Relaxed structures from a DFT study of N on O's site in BeO (P63mc)

They can include metastable forms and reference structures, such as a clean host or a free molecule. Learned potentials proposed many of the starting structures, and made any amorphous part.

A periodic cell (Be52NO51, charge +3, net moment 2 μB), relaxed in r2SCAN with forces of up to 0.11 eV/Å left:
104
Lattice="6.7271 6.991 0 -2.6908 9.3213 0 4.0363 2.3303 8.741" pbc="T T T"
Be 1.322 8.546 0.003
Be -1.374 8.355 0.09
Be 0.142 10.982 0.09
N 0.468 1.277 1.064
O 1.345 3.871 1.635
O 0.004 6.191 1.642
O 2.696 6.22 1.643
O 5.379 6.22 1.638
O 4.045 8.54 1.628
O 5.393 10.867 1.629
O 4.032 3.875 1.674
O -1.311 8.472 1.696
O 1.342 8.539 1.654
O 0.072 10.87 1.701
O 2.715 10.876 1.666
O 4.013 13.204 1.668
Be 2.695 3.113 2.21
Be 4.009 5.415 2.17
Be 1.364 5.467 2.175
Be 0.048 7.701 2.22
Be 2.659 7.767 2.181
Be 1.421 10.073 2.21
Be 4.053 10.093 2.183
Be 2.687 12.421 2.181
Be 5.364 12.456 2.176
Be 4.023 14.74 2.211
Be 5.106 7.611 2.267
Be -1.054 9.917 2.322
Be 6.729 10.417 2.267
O 1.337 5.437 3.815
O 4.027 5.446 3.836
O 0.002 7.757 3.849
O 2.69 7.776 3.823
O 5.383 7.771 3.792
O 8.078 7.758 3.829
O 1.342 10.083 3.838
O 4.035 10.093 3.824
O 6.718 10.094 3.791
O 5.378 12.423 3.821
O 4.033 14.763 3.834
O 2.679 3.115 3.855
O 2.664 12.436 3.96
Be 3.973 3.927 4.291
Be 2.684 10.796 4.342
Be 4.092 13.239 4.339
Be 1.326 3.904 4.366
Be 2.661 6.238 4.353
Be 5.392 6.215 4.366
Be 1.338 8.531 4.39
Be 6.724 8.547 4.354
Be 4.018 8.553 4.383
Be 0.01 10.868 4.379
Be 5.353 10.88 4.381
Be 6.723 13.2 4.381
Be 5.383 15.51 4.401
Be 2.697 12.419 5.935
O 2.652 6.244 5.989
O 5.386 6.246 5.992
O 9.393 8.523 6
O 1.324 8.555 6.029
O 4.021 8.559 6.019
O 6.714 8.559 5.992
O 2.667 10.87 6.013
O 5.35 10.884 6.016
O 8.023 10.887 5.987
O 4.024 13.217 6.011
O 6.697 13.207 6.024
O 5.359 15.531 6.027
O 4.015 3.894 6.158
Be 4.019 5.61 6.466
Be 5.376 7.803 6.545
Be 8.039 7.753 6.549
Be 9.259 10.024 6.47
Be 6.683 10.106 6.549
Be 8.036 12.446 6.539
Be 2.662 7.797 6.553
Be 1.32 10.091 6.557
Be 4.021 10.107 6.559
Be 5.365 12.428 6.559
Be 4.023 14.77 6.556
Be 6.709 14.758 6.559
Be 3.855 3.987 7.852
O 3.996 5.513 8.114
O 9.329 10.094 8.116
O 6.701 5.434 8.216
O 2.663 7.79 8.208
O 5.37 7.779 8.194
O 8.052 7.771 8.201
O 3.995 10.124 8.214
O 6.689 10.111 8.198
O 5.337 12.44 8.221
O 8.053 12.436 8.194
O 6.701 14.761 8.216
O 8.052 17.106 8.218
Be 5.364 6.237 8.711
Be 4.028 8.532 8.728
Be 9.384 8.549 8.713
Be 6.709 8.557 8.724
Be 8.026 10.889 8.709
O 2.422 12.581 8.678
Be 6.73 13.214 8.737
Be 9.383 13.232 8.71
Be 8.036 15.522 8.739
Be 5.377 15.558 8.737

A periodic cell (Be112NO111, charge -1), relaxed in r2SCAN:
224
Lattice="-1.3454 11.6517 -4.3705 -9.4179 6.991 4.3705 9.4179 -2.3303 8.741" pbc="T T T"
O -1.346 8.539 -2.719
O -2.71 10.845 -2.72
O 0.019 10.844 -2.72
O -4.072 13.204 -2.72
Be -1.346 10.114 -2.193
Be -2.651 12.451 -2.198
O 0 3.128 -0.56
O -1.347 5.444 -0.536
O -2.692 7.769 -0.533
O 0.001 7.77 -0.533
O -4.043 10.092 -0.53
O -1.346 10.098 -0.532
O 1.352 10.092 -0.53
O -5.391 12.425 -0.53
O -2.713 12.416 -0.503
O -6.727 14.757 -0.534
Be -1.335 3.877 0.01
Be -2.688 6.215 0.002
Be 0 6.214 0.001
Be -4.038 8.545 0
Be 1.347 8.545 0
Be -1.346 8.55 -0.003
Be -5.383 10.874 0
Be -2.694 10.879 -0.002
Be 0.002 10.879 -0.002
Be -6.728 13.204 0
Be -4.034 13.2 -0.002
Be -8.071 15.538 0.001
Be 0 1.553 0.066
O -6.725 8.545 1.645
O -8.071 10.877 1.644
O -9.419 13.204 1.65
N 0 1.553 1.665
O -4.041 3.887 1.652
O -1.362 3.915 1.651
O 1.362 3.915 1.651
O -5.383 6.214 1.65
O -2.696 6.224 1.652
O 0 6.223 1.652
O 2.696 6.224 1.653
O -4.039 8.545 1.652
O -1.346 8.546 1.653
O 1.347 8.546 1.654
O 4.039 8.547 1.65
O -5.384 10.874 1.653
O -2.694 10.869 1.658
O 0.001 10.87 1.659
O 2.693 10.876 1.653
O -6.728 13.203 1.652
O -4.043 13.205 1.658
O -1.346 13.204 1.65
O -8.067 15.526 1.652
O -5.381 15.534 1.651
Be 1.305 0.799 2.173
Be -2.677 3.099 2.178
Be 0 3.06 2.173
Be 2.677 3.098 2.178
Be -4.035 5.436 2.185
Be -1.347 5.438 2.184
Be 1.347 5.437 2.185
Be 4.035 5.437 2.184
Be -5.385 7.768 2.188
Be -2.693 7.77 2.185
Be 0 7.769 2.184
Be 2.694 7.771 2.186
Be -6.731 10.096 2.189
Be -4.039 10.098 2.187
Be -1.347 10.099 2.184
Be 1.346 10.1 2.186
Be 4.04 10.1 2.188
Be -8.074 12.426 2.189
Be -5.383 12.427 2.187
Be -2.689 12.43 2.176
Be -0.003 12.43 2.175
Be -9.418 14.76 2.185
Be -6.726 14.756 2.185
Be -4.036 14.757 2.184
Be -8.073 17.088 2.185
O 4.045 0.774 3.841
O -2.691 3.106 3.839
O 2.691 3.106 3.838
O 5.383 3.107 3.837
O -6.723 5.433 3.833
O -4.035 5.437 3.837
O -1.347 5.446 3.84
O 1.348 5.446 3.841
O 4.036 5.437 3.836
O -8.054 7.757 3.81
O -5.377 7.766 3.835
O -2.69 7.771 3.837
O 0 7.771 3.837
O 2.691 7.77 3.837
O 5.378 7.763 3.833
O -6.728 10.098 3.835
O -4.038 10.098 3.839
O -1.346 10.098 3.838
O 1.345 10.099 3.838
O 4.032 10.097 3.834
O -8.071 12.435 3.835
O -5.383 12.427 3.839
O -2.691 12.428 3.836
O 0 12.428 3.836
O -6.724 14.758 3.837
O -4.037 14.758 3.836
O 1.366 0.764 3.868
O 0 3.131 3.868
Be 0 1.553 4.324
Be 4.037 -0.777 4.37
Be 2.688 1.548 4.369
Be 5.383 1.552 4.371
Be -4.032 3.881 4.367
Be -1.34 3.883 4.368
Be 1.34 3.883 4.368
Be 4.032 3.881 4.367
Be -8.073 6.226 4.38
Be -5.383 6.214 4.371
Be -2.69 6.215 4.369
Be 0 6.214 4.369
Be 2.691 6.215 4.37
Be 5.381 6.216 4.371
Be -6.739 8.538 4.381
Be -4.039 8.544 4.372
Be -1.345 8.545 4.37
Be 1.346 8.546 4.37
Be 4.039 8.546 4.371
Be 6.728 8.557 4.38
Be -8.084 10.868 4.381
Be -5.389 10.871 4.374
Be -2.693 10.876 4.369
Be 0 10.876 4.368
Be 2.694 10.873 4.372
Be 5.394 10.869 4.381
Be -6.729 13.204 4.373
Be -4.037 13.204 4.369
Be -1.346 13.207 4.366
Be -5.38 15.536 4.371
O 6.726 -0.775 6.015
O 2.697 1.554 6.028
O 5.385 1.554 6.023
O -1.35 3.886 6.027
O 1.35 3.886 6.027
O 4.038 3.881 6.021
O 6.727 3.883 6.021
O -5.374 6.21 6.022
O -2.69 6.215 6.022
O 0 6.215 6.022
O 2.691 6.213 6.022
O 5.376 6.205 6.022
O -6.692 8.543 6.021
O -4.027 8.545 6.022
O -1.344 8.546 6.022
O 1.344 8.545 6.021
O 4.029 8.54 6.022
O -5.377 10.878 6.023
O -2.691 10.877 6.021
O -0.003 10.877 6.02
O 2.68 10.874 6.022
O -4.035 13.205 6.02
O -1.346 13.205 6.019
O 1.343 13.204 6.02
O -2.69 15.531 6.013
Be 0 3.102 6.544
Be 4.039 0.778 6.557
Be 6.732 0.775 6.56
Be 2.692 3.105 6.554
Be 5.383 3.106 6.557
Be 8.073 3.106 6.559
Be -4.036 5.436 6.554
Be -1.345 5.436 6.554
Be 1.346 5.435 6.554
Be 4.036 5.434 6.555
Be 6.728 5.439 6.556
Be -5.382 7.768 6.555
Be -2.69 7.768 6.554
Be 0 7.768 6.554
Be 2.691 7.767 6.554
Be 5.383 7.766 6.555
Be -4.039 10.098 6.555
Be -1.347 10.101 6.554
Be 1.342 10.1 6.555
Be 4.036 10.099 6.555
Be -2.69 12.43 6.556
Be -0.001 12.431 6.556
Be 2.692 12.428 6.555
Be -4.033 14.76 6.557
Be -1.345 14.762 6.558
O 8.054 -1.565 8.181
O 4.038 0.776 8.209
O 6.728 0.777 8.206
O 0 3.107 8.202
O 2.692 3.107 8.207
O 5.382 3.107 8.208
O -4.033 5.436 8.206
O -1.345 5.439 8.204
O 1.345 5.438 8.204
O 4.035 5.434 8.206
O -2.688 7.768 8.204
O 0 7.769 8.203
O 2.688 7.766 8.204
O -1.346 10.099 8.205
O 1.342 10.098 8.206
O -2.691 12.429 8.207
O 0 12.428 8.207
O -1.345 14.758 8.204
Be 2.692 1.553 8.74
Be 5.388 1.55 8.745
Be -1.344 3.883 8.738
Be 1.344 3.883 8.738
Be 4.037 3.882 8.742
Be -2.69 6.215 8.741
Be 0 6.215 8.742
Be 2.691 6.214 8.741
Be -1.345 8.545 8.741
Be 1.346 8.544 8.741
Be -2.691 10.877 8.741
Be -0.001 10.876 8.742
Be -1.345 13.212 8.744
O 1.345 3.879 10.384
O 0 6.214 10.383
O -1.347 8.547 10.385
Be 2.689 3.107 10.928
Be -1.344 5.437 10.93
Be 1.345 5.436 10.93
Be 0 7.767 10.931

A periodic cell (Be112NO111, charge +1, net moment 2 μB), relaxed in r2SCAN:
224
Lattice="-1.3454 11.6517 -4.3705 -9.4179 6.991 4.3705 9.4179 -2.3303 8.741" pbc="T T T"
O -1.346 8.549 -2.717
O -2.699 10.87 -2.709
O -0.001 10.878 -2.723
O -4.046 13.201 -2.709
Be -1.356 10.087 -2.174
Be -2.798 12.368 -2.086
O 0.007 3.13 -0.571
O -1.346 5.439 -0.536
O -2.692 7.767 -0.535
O -0.001 7.769 -0.535
O -4.041 10.093 -0.53
O -1.348 10.098 -0.53
O 1.343 10.099 -0.537
O -5.388 12.427 -0.529
O -2.712 12.416 -0.495
O -6.728 14.758 -0.534
Be 0.044 1.579 -0.155
Be -1.347 3.889 -0.026
Be -2.695 6.215 -0.006
Be -0.001 6.217 -0.006
Be -4.04 8.538 0.001
Be -1.348 8.538 0.003
Be 1.346 8.54 0.002
Be -5.387 10.872 0.005
Be -2.7 10.855 0.027
Be -0.005 10.851 0.02
Be 2.694 10.873 0.005
Be -6.734 13.205 0.002
Be -4.058 13.207 0.028
Be -1.359 13.197 0.008
Be -8.074 15.531 -0.005
Be -5.388 15.537 0.003
N -0.119 1.486 1.537
O -1.344 3.881 1.647
O 1.337 3.88 1.65
O -2.694 6.215 1.649
O -6.72 8.547 1.641
O -8.067 10.88 1.641
O -1.345 13.205 1.645
O -8.073 15.533 1.65
O -4.034 3.882 1.653
O -5.382 6.213 1.651
O -0.001 6.213 1.652
O 2.692 6.217 1.65
O -4.036 8.544 1.652
O -1.345 8.543 1.652
O 1.345 8.545 1.651
O 4.037 8.547 1.653
O -5.381 10.875 1.654
O -2.691 10.87 1.663
O -0.002 10.874 1.653
O 2.69 10.874 1.651
O -9.419 13.206 1.651
O -6.727 13.206 1.652
O -4.041 13.207 1.663
O -5.383 15.536 1.653
Be -2.706 3.104 2.196
Be 2.697 3.111 2.193
Be -4.041 5.437 2.185
Be 4.039 5.439 2.186
Be -1.359 5.472 2.188
Be 1.357 5.471 2.188
Be -5.378 7.767 2.18
Be -2.693 7.773 2.186
Be 0 7.775 2.188
Be 2.693 7.775 2.187
Be -6.725 10.1 2.177
Be -4.039 10.096 2.191
Be -1.347 10.094 2.196
Be 1.347 10.097 2.19
Be 4.036 10.098 2.186
Be -8.072 12.432 2.179
Be -5.385 12.427 2.191
Be -2.694 12.426 2.193
Be -0.001 12.427 2.192
Be -9.42 14.755 2.184
Be -6.724 14.754 2.186
Be -4.04 14.759 2.195
Be -8.049 17.06 2.188
Be 1.535 0.661 2.263
Be -0.006 3.328 2.262
O 1.345 0.774 3.828
O 4.034 0.777 3.834
O -2.693 3.105 3.84
O -0.002 3.108 3.828
O 2.689 3.106 3.837
O 5.38 3.107 3.836
O -6.726 5.436 3.836
O -4.036 5.436 3.836
O -1.346 5.434 3.833
O 1.344 5.435 3.834
O 4.036 5.437 3.836
O -8.05 7.763 3.8
O -5.378 7.767 3.836
O -2.69 7.766 3.836
O 0 7.766 3.836
O 2.691 7.768 3.837
O 5.384 7.771 3.839
O -6.729 10.097 3.837
O -4.038 10.097 3.84
O -1.345 10.097 3.84
O 1.346 10.098 3.837
O 4.04 10.099 3.84
O -8.071 12.432 3.836
O -5.383 12.428 3.84
O -2.691 12.428 3.839
O -0.001 12.428 3.837
O -6.728 14.76 3.837
O -4.037 14.759 3.84
Be -8.068 6.211 4.345
Be -6.717 8.544 4.348
Be -8.068 10.884 4.348
Be 2.707 1.565 4.389
Be 5.386 1.556 4.372
Be -1.369 3.891 4.39
Be 1.363 3.892 4.389
Be 4.043 3.888 4.373
Be -5.379 6.213 4.365
Be -2.695 6.217 4.372
Be -0.001 6.218 4.375
Be 2.695 6.217 4.372
Be 5.382 6.214 4.369
Be -4.031 8.546 4.367
Be -1.345 8.545 4.373
Be 1.345 8.546 4.371
Be 4.035 8.544 4.37
Be 6.727 8.542 4.368
Be -5.379 10.876 4.37
Be -2.69 10.875 4.373
Be -0.001 10.875 4.373
Be 2.689 10.875 4.37
Be -6.724 13.209 4.367
Be -4.035 13.205 4.373
Be -1.346 13.203 4.374
Be 1.345 13.203 4.372
Be -5.381 15.536 4.373
Be -2.691 15.533 4.369
O 6.727 -0.776 6.02
O 2.689 1.552 6.022
O 5.38 1.552 6.021
O -1.347 3.882 6.023
O 1.344 3.882 6.021
O 4.033 3.881 6.021
O 6.725 3.885 6.021
O -5.383 6.214 6.023
O -2.691 6.213 6.021
O -0.001 6.212 6.021
O 2.688 6.212 6.02
O 5.378 6.212 6.021
O -6.734 8.539 6.021
O -4.035 8.545 6.02
O -1.345 8.543 6.021
O 1.343 8.543 6.021
O 4.032 8.542 6.024
O -5.389 10.871 6.024
O -2.693 10.875 6.023
O -0.002 10.874 6.022
O 2.688 10.873 6.022
O -4.037 13.205 6.024
O -1.346 13.206 6.024
O 1.346 13.203 6.022
O -2.691 15.536 6.022
Be 8.07 3.11 6.548
Be 4.038 0.774 6.56
Be 6.725 0.778 6.55
Be -0.001 3.105 6.561
Be 2.692 3.106 6.562
Be 5.381 3.106 6.554
Be -4.031 5.434 6.558
Be -1.346 5.439 6.559
Be 1.344 5.439 6.558
Be 4.033 5.433 6.555
Be 6.725 5.435 6.555
Be 5.36 7.749 6.564
Be -5.346 7.761 6.559
Be -2.685 7.767 6.556
Be -0.001 7.768 6.556
Be 2.685 7.764 6.555
Be -4.034 10.101 6.557
Be -1.347 10.098 6.555
Be 1.339 10.097 6.555
Be 4.009 10.089 6.564
Be -2.691 12.429 6.557
Be -0.001 12.427 6.555
Be 2.688 12.427 6.556
Be -4.037 14.759 6.556
Be -1.346 14.757 6.551
O 8.077 -1.551 8.2
O 4.038 0.776 8.208
O 6.732 0.776 8.209
O -0.001 3.105 8.205
O 2.692 3.104 8.206
O 5.382 3.105 8.205
O -4.038 5.438 8.207
O -1.346 5.436 8.208
O 1.345 5.435 8.206
O 4.036 5.433 8.204
O -2.693 7.767 8.205
O -0.001 7.768 8.206
O 2.69 7.767 8.204
O -1.347 10.1 8.205
O 1.343 10.1 8.205
O -2.691 12.43 8.208
O -0.002 12.43 8.207
O -1.344 14.764 8.21
Be 6.725 -0.775 8.738
Be 5.38 1.554 8.74
Be 1.346 3.879 8.735
Be 4.036 3.882 8.739
Be -2.692 6.215 8.737
Be 0.001 6.215 8.731
Be 2.694 6.213 8.733
Be -1.349 8.548 8.733
Be 1.347 8.547 8.732
Be -2.691 10.876 8.74
Be -0.003 10.876 8.738
Be -1.346 13.204 8.739
O 1.346 3.879 10.385
O 0.003 6.216 10.387
O -1.35 8.547 10.384
Be 2.692 3.103 10.921
Be -1.348 5.437 10.898
Be 1.36 5.431 10.889
Be 0.002 7.784 10.889

A periodic cell (Be112NO111, charge +3, net moment 2 μB), relaxed in r2SCAN:
224
Lattice="-1.3454 11.6517 -4.3705 -9.4179 6.991 4.3705 9.4179 -2.3303 8.741" pbc="T T T"
O 0.04 10.762 -2.811
O -1.353 8.532 -2.724
O -2.675 10.886 -2.713
O -4.013 13.195 -2.702
Be -1.343 10.06 -2.198
Be -2.977 12.254 -2.038
O 0.005 3.113 -0.542
O -1.345 5.425 -0.526
O -2.694 7.757 -0.537
O -0.003 7.762 -0.534
O -4.037 10.095 -0.538
O -1.355 10.095 -0.548
O 1.329 10.104 -0.547
O -5.403 12.428 -0.536
O -2.765 12.434 -0.487
O -6.728 14.749 -0.539
Be -9.424 17.685 -0.093
Be -1.353 3.882 -0.001
Be -2.696 6.204 -0.005
Be -0.002 6.208 0
Be -4.035 8.531 -0.005
Be -1.358 8.505 0
Be 1.351 8.514 0.003
Be -0.018 10.678 0.048
Be -2.71 10.838 0.045
Be -5.389 10.873 0.001
Be 2.689 10.871 0.006
Be -6.75 13.202 0.003
Be -4.125 13.231 0.049
Be -8.066 15.498 -0.007
Be -5.403 15.54 0.009
Be -1.575 13.335 0.135
Be 1.601 0.626 1.304
O -5.372 6.203 1.636
O -2.695 6.212 1.648
O -4.031 8.543 1.64
O -1.345 8.548 1.645
O 1.342 8.55 1.648
O -8.07 10.885 1.642
O -5.378 10.876 1.645
O -0.01 10.885 1.621
O 2.685 10.874 1.647
O -8.064 15.511 1.647
O -4.025 3.87 1.652
O -1.328 3.865 1.67
O 1.341 3.863 1.663
O 0.003 6.21 1.659
O 2.694 6.22 1.653
O -6.716 8.543 1.66
O 4.033 8.546 1.658
O -2.698 10.873 1.662
O -9.423 13.199 1.652
O -6.73 13.201 1.653
O -4.053 13.211 1.671
O -1.377 13.222 1.676
O -5.386 15.537 1.657
Be -2.699 3.109 2.211
Be 2.721 3.12 2.176
Be -4.032 5.427 2.183
Be 4.041 5.444 2.189
Be -1.364 5.488 2.192
Be 1.369 5.489 2.195
Be -5.349 7.748 2.158
Be -2.688 7.771 2.183
Be 0.001 7.776 2.191
Be 2.691 7.776 2.192
Be -6.721 10.125 2.16
Be -4.044 10.089 2.191
Be -1.36 10.092 2.201
Be 1.353 10.096 2.194
Be 4.026 10.094 2.189
Be -8.074 12.443 2.185
Be -5.396 12.428 2.197
Be -2.725 12.419 2.224
Be -0.01 12.431 2.189
Be -9.418 14.744 2.181
Be -6.722 14.747 2.188
Be -4.053 14.766 2.209
Be -8.032 17.039 2.174
Be 0.005 3.439 2.337
N 0.664 1.172 2.617
O 4.018 0.781 3.825
O 1.172 0.877 3.771
O 2.682 3.114 3.827
O 5.377 3.105 3.836
O -6.708 5.408 3.8
O -4.032 5.435 3.836
O 1.345 5.44 3.842
O 4.036 5.443 3.839
O -1.357 5.456 3.839
O -5.351 7.76 3.802
O -2.682 7.772 3.831
O 0.005 7.769 3.838
O 2.693 7.771 3.841
O 5.383 7.769 3.843
Be -9.435 8.551 3.752
O -6.719 10.129 3.811
O -4.037 10.099 3.837
O -1.344 10.098 3.833
O 1.343 10.099 3.83
O 4.041 10.101 3.843
O -8.073 12.424 3.843
O -5.381 12.436 3.84
O -2.7 12.428 3.846
O -0.003 12.427 3.819
O -6.729 14.759 3.839
O -4.043 14.765 3.846
O -2.703 3.114 3.855
O -0.044 3.165 3.889
O -8.077 7.766 4.047
Be -6.578 8.635 4.277
Be 5.404 1.56 4.372
Be 2.842 1.659 4.415
Be -1.411 3.948 4.42
Be 1.363 3.92 4.42
Be 4.058 3.909 4.372
Be -5.365 6.201 4.351
Be -2.699 6.232 4.377
Be -0.002 6.23 4.382
Be 2.698 6.226 4.378
Be 5.385 6.21 4.367
Be -4.002 8.549 4.366
Be -1.336 8.546 4.373
Be 1.346 8.547 4.373
Be 4.034 8.544 4.37
Be 6.72 8.529 4.358
Be -8.068 10.887 4.362
Be -5.359 10.903 4.37
Be -2.687 10.873 4.377
Be -0.001 10.872 4.369
Be 2.685 10.874 4.365
Be -6.724 13.209 4.372
Be -4.041 13.213 4.381
Be -1.35 13.195 4.37
Be 1.345 13.194 4.363
Be -5.387 15.539 4.378
Be -2.702 15.532 4.368
O -6.612 8.563 5.929
O 6.719 -0.777 6.021
O 5.377 1.547 6.018
O 2.677 1.551 5.991
O -1.36 3.897 6.046
O 1.343 3.89 6.041
O 4.031 3.877 6.018
O 6.722 3.875 6.021
O -5.378 6.211 6.01
O -2.691 6.216 6.029
O -0.002 6.217 6.034
O 2.687 6.212 6.03
O 5.38 6.204 6.02
O -4.012 8.542 6.017
O -1.337 8.544 6.023
O 1.346 8.545 6.025
O 4.042 8.542 6.029
O -5.378 10.882 6.02
O -2.692 10.871 6.019
O -0.002 10.874 6.013
O 2.687 10.873 6.014
O -4.039 13.205 6.027
O -1.346 13.196 6.012
O 1.348 13.193 6.007
O -2.698 15.524 6.015
Be -5.321 7.754 6.545
Be 0 12.418 6.548
Be -1.365 14.729 6.53
Be 4.044 0.765 6.562
Be 6.721 0.777 6.557
Be -0.012 3.137 6.592
Be 2.69 3.115 6.567
Be 5.382 3.102 6.556
Be 8.065 3.114 6.556
Be -4.028 5.432 6.558
Be 4.032 5.429 6.553
Be 6.722 5.419 6.554
Be -1.35 5.454 6.571
Be 1.342 5.452 6.566
Be 5.35 7.718 6.558
Be -2.674 7.771 6.556
Be 0.001 7.775 6.556
Be 2.682 7.766 6.554
Be -4.024 10.099 6.554
Be -1.344 10.099 6.553
Be 1.333 10.098 6.551
Be 3.979 10.088 6.559
Be -2.694 12.419 6.552
Be 2.689 12.422 6.551
Be -4.049 14.747 6.557
O 8.066 -1.565 8.198
O 4.035 0.774 8.199
O 6.734 0.769 8.216
O -0.004 3.11 8.219
O 2.688 3.101 8.203
O 5.382 3.098 8.203
O -4.047 5.444 8.208
O -1.342 5.447 8.234
O 1.34 5.44 8.239
O 4.035 5.432 8.204
O -2.694 7.768 8.208
O 0.001 7.759 8.227
O 2.693 7.764 8.208
O -1.348 10.093 8.204
O 1.337 10.095 8.201
O -2.698 12.417 8.203
O -0.004 12.421 8.201
O -1.369 14.729 8.179
Be 6.72 -0.774 8.74
Be 5.378 1.551 8.74
Be 1.347 3.866 8.726
Be 4.042 3.874 8.73
Be -2.704 6.221 8.738
Be -0.007 6.22 8.716
Be 2.707 6.219 8.72
Be -1.351 8.55 8.733
Be 1.349 8.552 8.728
Be -2.689 10.868 8.739
Be -0.007 10.866 8.738
Be -1.359 13.163 8.735
O 1.351 3.872 10.401
O -1.351 8.545 10.39
O 0.02 6.2 10.523
Be 1.403 5.402 10.755
Be 2.721 3.077 10.897
Be -1.416 5.391 10.884
Be 0.002 7.848 10.882
